Relaxed structures: TaIr3Al2

In TaIr3Al2, every Ir atom was replaced by Ni, Cu or Au. Each began in the structure of TaIr3Al2, and the atoms and the lattice relaxed within its symmetry.

TaIr3Al2 (P4/mmm), relaxed in LDA (VASP):
{"group": "P4/mmm", "cell": {"a": 2.894, "c": 9.981}, "sites": [["Al", "2g", 0, 0, 0.3441], ["Ir", "1d", 0.5, 0.5, 0.5], ["Ir", "2h", 0.5, 0.5, 0.1894], ["Ta", "1a", 0, 0, 0]]}

TaIr3Al2 (P4/mmm), relaxed in optPBE-vdW (VASP):
{"group": "P4/mmm", "cell": {"a": 2.942, "c": 10.139}, "sites": [["Al", "2g", 0, 0, 0.3441], ["Ir", "1d", 0.5, 0.5, 0.5], ["Ir", "2h", 0.5, 0.5, 0.1898], ["Ta", "1a", 0, 0, 0]]}

TaIr3Al2 (P4/mmm), relaxed in revTPSS (VASP):
{"group": "P4/mmm", "cell": {"a": 2.906, "c": 10.022}, "sites": [["Al", "2g", 0, 0, 0.3441], ["Ir", "1d", 0.5, 0.5, 0.5], ["Ir", "2h", 0.5, 0.5, 0.1897], ["Ta", "1a", 0, 0, 0]]}

TaNi3Al2 (P4/mmm), relaxed in LDA (VASP):
{"group": "P4/mmm", "cell": {"a": 2.807, "c": 9.207}, "sites": [["Al", "2g", 0, 0, 0.3439], ["Ni", "1d", 0.5, 0.5, 0.5], ["Ni", "2h", 0.5, 0.5, 0.1938], ["Ta", "1a", 0, 0, 0]]}

TaNi3Al2 (P4/mmm), relaxed in optPBE-vdW (VASP):
{"group": "P4/mmm", "cell": {"a": 2.871, "c": 9.403}, "sites": [["Al", "2g", 0, 0, 0.3437], ["Ni", "1d", 0.5, 0.5, 0.5], ["Ni", "2h", 0.5, 0.5, 0.1936], ["Ta", "1a", 0, 0, 0]]}

TaNi3Al2 (P4/mmm), relaxed in revTPSS (VASP):
{"group": "P4/mmm", "cell": {"a": 2.837, "c": 9.24}, "sites": [["Al", "2g", 0, 0, 0.3437], ["Ni", "1d", 0.5, 0.5, 0.5], ["Ni", "2h", 0.5, 0.5, 0.1933], ["Ta", "1a", 0, 0, 0]]}

TaCu3Al2 (P4/mmm), relaxed in PBEsol (our DFT code):
{"group": "P4/mmm", "cell": {"a": 2.892, "c": 9.56}, "sites": [["Al", "2g", 0, 0, 0.3382], ["Cu", "1d", 0.5, 0.5, 0.5], ["Cu", "2h", 0.5, 0.5, 0.1889], ["Ta", "1a", 0, 0, 0]]}

TaCu3Al2 (P4/mmm), relaxed in LDA (VASP):
{"group": "P4/mmm", "cell": {"a": 2.871, "c": 9.468}, "sites": [["Al", "2g", 0, 0, 0.3382], ["Cu", "1d", 0.5, 0.5, 0.5], ["Cu", "2h", 0.5, 0.5, 0.1894], ["Ta", "1a", 0, 0, 0]]}

TaCu3Al2 (P4/mmm), relaxed in optPBE-vdW (VASP):
{"group": "P4/mmm", "cell": {"a": 2.931, "c": 9.746}, "sites": [["Al", "2g", 0, 0, 0.338], ["Cu", "1d", 0.5, 0.5, 0.5], ["Cu", "2h", 0.5, 0.5, 0.1886], ["Ta", "1a", 0, 0, 0]]}

TaCu3Al2 (P4/mmm), relaxed in revTPSS (VASP):
{"group": "P4/mmm", "cell": {"a": 2.894, "c": 9.525}, "sites": [["Al", "2g", 0, 0, 0.338], ["Cu", "1d", 0.5, 0.5, 0.5], ["Cu", "2h", 0.5, 0.5, 0.1888], ["Ta", "1a", 0, 0, 0]]}

TaAu3Al2 (P4/mmm), relaxed in PBEsol (our DFT code):
{"group": "P4/mmm", "cell": {"a": 3.008, "c": 10.757}, "sites": [["Al", "2g", 0, 0, 0.3376], ["Au", "1d", 0.5, 0.5, 0.5], ["Au", "2h", 0.5, 0.5, 0.181], ["Ta", "1a", 0, 0, 0]]}

TaAu3Al2 (P4/mmm), relaxed in LDA (VASP):
{"group": "P4/mmm", "cell": {"a": 2.991, "c": 10.683}, "sites": [["Al", "2g", 0, 0, 0.3376], ["Au", "1d", 0.5, 0.5, 0.5], ["Au", "2h", 0.5, 0.5, 0.1814], ["Ta", "1a", 0, 0, 0]]}

TaAu3Al2 (P4/mmm), relaxed in optPBE-vdW (VASP):
{"group": "P4/mmm", "cell": {"a": 3.063, "c": 10.866}, "sites": [["Al", "2g", 0, 0, 0.3375], ["Au", "1d", 0.5, 0.5, 0.5], ["Au", "2h", 0.5, 0.5, 0.1813], ["Ta", "1a", 0, 0, 0]]}

TaAu3Al2 (P4/mmm), relaxed in revTPSS (VASP):
{"group": "P4/mmm", "cell": {"a": 3.015, "c": 10.716}, "sites": [["Al", "2g", 0, 0, 0.3375], ["Au", "1d", 0.5, 0.5, 0.5], ["Au", "2h", 0.5, 0.5, 0.1816], ["Ta", "1a", 0, 0, 0]]}

TaNi3Al2 (P4/mmm), held on the lattice of TaIr3Al2, relaxed in r2SCAN (our DFT code):
{"group": "P4/mmm", "cell": {"a": 2.914, "c": 10.027}, "sites": [["Al", "2g", 0, 0, 0.343], ["Ni", "1d", 0.5, 0.5, 0.5], ["Ni", "2h", 0.5, 0.5, 0.1877], ["Ta", "1a", 0, 0, 0]]}

TaNi3Al2 (P4/mmm), held on the lattice of TaIr3Al2, relaxed in PBEsol (our DFT code):
{"group": "P4/mmm", "cell": {"a": 2.904, "c": 10.021}, "sites": [["Al", "2g", 0, 0, 0.3421], ["Ni", "1d", 0.5, 0.5, 0.5], ["Ni", "2h", 0.5, 0.5, 0.1851], ["Ta", "1a", 0, 0, 0]]}

TaNi3Al2 (P4/mmm), held on the lattice of TaIr3Al2, relaxed in LDA (VASP):
{"group": "P4/mmm", "cell": {"a": 2.894, "c": 9.982}, "sites": [["Al", "2g", 0, 0, 0.3421], ["Ni", "1d", 0.5, 0.5, 0.5], ["Ni", "2h", 0.5, 0.5, 0.1853], ["Ta", "1a", 0, 0, 0]]}

TaNi3Al2 (P4/mmm), held on the lattice of TaIr3Al2, relaxed in optPBE-vdW (VASP):
{"group": "P4/mmm", "cell": {"a": 2.942, "c": 10.139}, "sites": [["Al", "2g", 0, 0, 0.3422], ["Ni", "1d", 0.5, 0.5, 0.5], ["Ni", "2h", 0.5, 0.5, 0.1862], ["Ta", "1a", 0, 0, 0]]}

TaNi3Al2 (P4/mmm), held on the lattice of TaIr3Al2, relaxed in revTPSS (VASP):
{"group": "P4/mmm", "cell": {"a": 2.906, "c": 10.022}, "sites": [["Al", "2g", 0, 0, 0.342], ["Ni", "1d", 0.5, 0.5, 0.5], ["Ni", "2h", 0.5, 0.5, 0.1851], ["Ta", "1a", 0, 0, 0]]}
